Relaxed structures: MgSiO3

Films of MgSiO3 were cut with (001) or (100) faces. Each has the bulk's composition, and bare surfaces. Indices refer to the conventional cell of the ordered crystal (C2/m). The in-plane lattice was held at the bulk's, and all atoms relaxed.

The (001) surface of MgSiO3 (C2/m), 11.1 Å film, relaxed in PBE (Quantum ESPRESSO):
20
Lattice="2.9204 0 0 -1.4602 6.4022 0 0 0 23.1455" pbc="T T F"
O 0 1.761 6.568
O 0 5.891 7.103
Mg 0 3.504 7.312
Si 0 0.427 7.44
O 1.46 3.616 8.519
O 0 0.672 9.064
Si 1.46 4.055 10.062
O 0 4.903 10.268
Mg 1.46 0.761 10.424
O 1.46 2.841 11.154
O 0 0.585 11.992
Mg 0 2.664 12.722
O 0 4.924 12.877
Si 1.46 5.772 13.084
O 1.46 2.753 14.082
O 1.46 6.211 14.626
Si 1.46 2.998 15.705
Mg 0 6.324 15.834
O 0 3.936 16.042
O 1.46 1.664 16.577
